Crystal record: Cs2CaMgI6 (Fm-3m)

Cs2CaMgI6 was built from Cs2CaMgBr6 (Fm-3m) by replacing Br by I.

The geometry is from r2SCAN (our DFT code, 500 eV cutoff) under symmetry constraints. Values from PBEsol (our DFT code), the machine-learned potential PET-OMAD-S and TM (VASP) follow a separate relaxation.

Computing times, on virtual CPUs of a shared Intel Xeon server
Method | k-points | One run
r2SCAN (our DFT code) | 4×4×4 | 2.1 min on 1 CPU
PBEsol (our DFT code) | 4×4×4 | 72 s on 1 CPU
TM (VASP) | 4×4×4 | not given
TPSS (VASP) | 4×4×4 | not given
HSE06 (Quantum ESPRESSO) | 2×2×2 | not given
HSE03 (our DFT code) | 2×2×2 | 3 min on 1 CPU
PET-OMAD-S | n/a | under 1 s on 1 CPU
One run is the wall time to compute the 10-atom cell from scratch, at fixed geometry with those k-points, plus any analysis of its bands, orbitals and charges, which differs between methods.

Spin-orbit coupling is left out of the properties listed below, though the crystal holds I. The formation energy's elemental references include the I2 molecule. TM is Tao and Mo's meta-GGA, which comes from an expansion of the density matrix. TM typically makes a semiconductor's gap 1.0 eV too narrow.

data_Cs2CaMgI6
_symmetry_space_group_name_H-M 'Fm-3m'
_symmetry_Int_Tables_number 225
_cell_length_a 12.031
_cell_length_b 12.031
_cell_length_c 12.031
_cell_angle_alpha 90
_cell_angle_beta 90
_cell_angle_gamma 90
loop_
_atom_site_label
_atom_site_fract_x
_atom_site_fract_y
_atom_site_fract_z
Mg1 0 0 0.5
Ca1 0 0 0
I1 0 0 0.2572
Cs1 0.25 0.25 0.25

Ca has 6 I at 3.09 Å; Mg has 6 I at 2.92 Å.

Band gap (eV): r2SCAN gives 3.34, PBEsol gives 2.71, TM gives 3.04
Formation energy (eV/atom): r2SCAN gives −1.783, PBEsol gives −1.611, PET-OMAD-S gives −1.559
Volume per atom (Å³): r2SCAN gives 43.53, PBEsol gives 41.65, PET-OMAD-S gives 41.54, TM gives 41.91
Bulk modulus (GPa): PBEsol gives 19, PET-OMAD-S gives 19
Harmonic-mean electron mass (m_e): r2SCAN gives 0.325, PBEsol gives 0.295, TM gives 0.337
Mean electronic permittivity: r2SCAN gives 3.43, PBEsol gives 3.85
Shear modulus (GPa): PBEsol gives 10, PET-OMAD-S gives 7
Debye temperature from elasticity (K): PBEsol gives 146, PET-OMAD-S gives 119

In r2SCAN the gap is direct; the valence edge is mainly I p.

At 0 K, r2SCAN finds a vibration that is very soft or unstable.